Relaxed structures: Ba2NH

One point defect at a time was put into Ba2NH: H vacancy; Ba vacancy (site 1 of 2); H interstitial. The perfect cell has 28 atoms. Its lattice was held, and the atoms relaxed.

Ba2NH (R3m), relaxed in r2SCAN (VASP):
{"group": "R3m", "cell": {"a": 3.939, "c": 21.043}, "sites": [["Ba", "3a", 0, 0, 0.811], ["Ba", "3a", 0, 0, 0.9998], ["H", "3a", 0, 0, 0.2413], ["N", "3a", 0, 0, 0.4064]]}

Ba2NH (R3m), relaxed in PBEsol (VASP):
{"group": "R3m", "cell": {"a": 3.883, "c": 20.684}, "sites": [["Ba", "3a", 0, 0, 0.0015], ["Ba", "3a", 0, 0, 0.1887], ["H", "3a", 0, 0, 0.7575], ["N", "3a", 0, 0, 0.5937]]}

A neutral H vacancy in Ba2NH (R3m), 28-atom cell, spin-polarized, relaxed in r2SCAN (VASP):
{"group": "R3", "cell": {"a": 10.422, "c": 21.043}, "sites": [["Ba", "3a", 0, 0, 0.8112], ["Ba", "3a", 0, 0, 0.9995], ["Ba", "9b", 0.0449, 0.8074, 0.666], ["Ba", "9b", 0.0462, 0.809, 0.4781], ["Ba", "9b", 0.14, 0.425, 0.0007], ["Ba", "9b", 0.1421, 0.4259, 0.8101], ["H", "9b", 0.0471, 0.8109, 0.9079], ["H", "9b", 0.1422, 0.4316, 0.2414], ["N", "3a", 0, 0, 0.4063], ["N", "9b", 0.0471, 0.8088, 0.0728], ["N", "9b", 0.1425, 0.4289, 0.4067]]}

A neutral H vacancy in Ba2NH (R3m), 28-atom cell, spin-polarized, relaxed in PBEsol (VASP):
{"group": "R3", "cell": {"a": 10.272, "c": 20.684}, "sites": [["Ba", "3a", 0, 0, 0.0018], ["Ba", "3a", 0, 0, 0.1884], ["Ba", "9b", 0.0484, 0.2423, 0.6672], ["Ba", "9b", 0.0498, 0.2408, 0.8564], ["Ba", "9b", 0.1403, 0.7112, 0.0019], ["Ba", "9b", 0.1424, 0.7127, 0.1882], ["H", "9b", 0.0441, 0.2355, 0.424], ["H", "9b", 0.1439, 0.714, 0.7575], ["N", "3a", 0, 0, 0.5946], ["N", "9b", 0.0471, 0.238, 0.2599], ["N", "9b", 0.1422, 0.7139, 0.594]]}

A neutral Ba vacancy (site 1 of 2) in Ba2NH (R3m), 28-atom cell, spin-polarized, relaxed in r2SCAN (VASP):
{"group": "R3", "cell": {"a": 10.422, "c": 21.043}, "sites": [["Ba", "3a", 0, 0, 0.8168], ["Ba", "9b", 0.047, 0.8092, 0.6673], ["Ba", "9b", 0.0569, 0.8196, 0.4782], ["Ba", "9b", 0.1428, 0.4258, 0.9984], ["Ba", "9b", 0.1462, 0.431, 0.8099], ["H", "3a", 0, 0, 0.2407], ["H", "9b", 0.0563, 0.7873, 0.9019], ["H", "9b", 0.1417, 0.4315, 0.2404], ["N", "3a", 0, 0, 0.4013], ["N", "9b", 0.053, 0.7884, 0.081], ["N", "9b", 0.14, 0.4326, 0.4072]]}

A neutral Ba vacancy (site 1 of 2) in Ba2NH (R3m), 28-atom cell, spin-polarized, relaxed in PBEsol (VASP):
{"group": "R3", "cell": {"a": 10.272, "c": 20.684}, "sites": [["Ba", "3a", 0, 0, 0.1806], ["Ba", "9b", 0.0481, 0.2283, 0.8602], ["Ba", "9b", 0.0554, 0.2439, 0.6683], ["Ba", "9b", 0.1392, 0.7112, 0.999], ["Ba", "9b", 0.1567, 0.7281, 0.1866], ["H", "3a", 0, 0, 0.7586], ["H", "9b", 0.048, 0.2384, 0.4243], ["H", "9b", 0.1224, 0.7256, 0.7663], ["N", "3a", 0, 0, 0.5989], ["N", "9b", 0.0383, 0.2317, 0.2586], ["N", "9b", 0.118, 0.7214, 0.5868]]}

A neutral H interstitial in Ba2NH (R3m), 28-atom cell, spin-polarized, relaxed in r2SCAN (VASP):
29
Lattice="-5.909 1.1372 7.0143 3.9393 4.5487 7.0143 -1.9697 5.6859 -7.0143" pbc="T T T"
H -1.943 5.719 -1.924
Ba -1.98 3.432 0.032
Ba 0.022 6.821 0.043
Ba -3.794 6.856 -0.045
H -5.924 6.629 1.22
N -0.033 9.103 1.549
N 0.003 2.218 1.57
N -5.914 5.665 1.589
N -1.968 5.687 1.567
Ba -1.991 1.119 3.076
Ba -3.896 4.547 3.1
Ba -0.012 4.571 3.076
Ba -2.011 7.968 3.084
Ba 1.907 7.97 3.103
Ba -5.922 8.129 3.182
H -5.97 3.416 5.082
H -1.961 3.424 5.077
H 1.915 3.431 5.092
H -3.935 6.818 5.1
H -0.003 6.839 5.084
H -1.994 10.266 5.159
Ba -3.964 4.513 7.04
Ba -0.043 4.564 7.047
Ba 3.764 4.581 6.97
Ba -1.983 7.935 7.008
N -2.006 3.374 8.562
N -3.938 6.856 8.599
N -0.021 6.855 8.564
Ba -1.963 5.75 10.082

A neutral H interstitial in Ba2NH (R3m), 28-atom cell, spin-polarized, relaxed in PBEsol (VASP):
29
Lattice="-5.8239 1.1208 6.8946 3.8826 4.4832 6.8946 -1.9413 5.604 -6.8946" pbc="T T T"
H -1.91 5.627 -1.874
Ba -3.752 6.748 -0.07
Ba -1.947 3.379 0.005
Ba 0.018 6.721 0.02
H -5.836 6.582 1.219
N 0.01 2.174 1.538
N -5.829 5.591 1.546
N -1.936 5.599 1.541
N -0.038 8.965 1.522
Ba -1.965 1.1 3.025
Ba -0.01 4.505 3.033
Ba -1.986 7.851 3.038
Ba -3.842 4.485 3.055
Ba 1.883 7.86 3.059
Ba -5.838 8.03 3.151
H -5.88 3.358 5.014
H -1.938 3.374 5.01
H 1.877 3.38 5.032
H -3.878 6.72 5.034
H -0.001 6.74 5.018
H -1.964 10.121 5.085
Ba 3.723 4.505 6.827
Ba -3.907 4.448 6.894
Ba -0.041 4.493 6.897
Ba -1.954 7.829 6.863
N -1.985 3.315 8.409
N -0.02 6.756 8.41
N -3.88 6.757 8.451
Ba -1.932 5.668 9.911
